Relaxed structures: Mg2Cu3Ga

In Mg2Cu3Ga, a fraction x of the Mg atoms was replaced by Cd. Every composition used one cell of 12 atoms with 4 of these sites, and the atoms and the lattice relaxed.

Mg2Cu3Ga (P63/mmc), relaxed in PBEsol:
{"group": "P6_3/mmc", "cell": {"a": 5.036, "c": 7.853}, "sites": [["Cu", "6h", 0.1713, 0.3427, 0.75], ["Ga", "2a", 0, 0, 0], ["Mg", "4f", "1/3", "2/3", 0.0621]]}

Mg3CdCu6Ga2 (P3m1), relaxed in PBEsol:
{"group": "P3m1", "cell": {"a": 5.042, "c": 7.839}, "sites": [["Cd", "1b", "1/3", "2/3", 0.0619], ["Cu", "3d", 0.1711, 0.3423, 0.7491], ["Cu", "3d", 0.3425, 0.1712, 0.2512], ["Ga", "1a", 0, 0, 0.0001], ["Ga", "1a", 0, 0, 0.5012], ["Mg", "1b", "1/3", "2/3", 0.4343], ["Mg", "1c", "2/3", "1/3", 0.5631], ["Mg", "1c", "2/3", "1/3", 0.9387]]}

MgCdCu3Ga (P63mc), relaxed in PBEsol:
{"group": "P6_3mc", "cell": {"a": 5.044, "c": 7.826}, "sites": [["Cd", "2b", "1/3", "2/3", 0.0629], ["Cu", "6c", 0.171, 0.3419, 0.7502], ["Ga", "2a", 0, 0, 0.0011], ["Mg", "2b", "1/3", "2/3", 0.4352]]}

MgCd3Cu6Ga2 (P3m1), relaxed in PBEsol:
{"group": "P3m1", "cell": {"a": 5.068, "c": 7.81}, "sites": [["Cd", "1b", "1/3", "2/3", 0.4344], ["Cd", "1c", "2/3", "1/3", 0.5643], ["Cd", "1c", "2/3", "1/3", 0.9391], ["Cu", "3d", 0.1712, 0.3424, 0.7503], ["Cu", "3d", 0.3411, 0.1705, 0.2495], ["Ga", "1a", 0, 0, 0.4997], ["Ga", "1a", 0, 0, 0.9992], ["Mg", "1b", "1/3", "2/3", 0.0639]]}

Cd2Cu3Ga (P63/mmc), relaxed in PBEsol:
{"group": "P6_3/mmc", "cell": {"a": 5.086, "c": 7.795}, "sites": [["Cd", "4f", "1/3", "2/3", 0.0635], ["Cu", "6h", 0.1707, 0.3415, 0.75], ["Ga", "2a", 0, 0, 0]]}
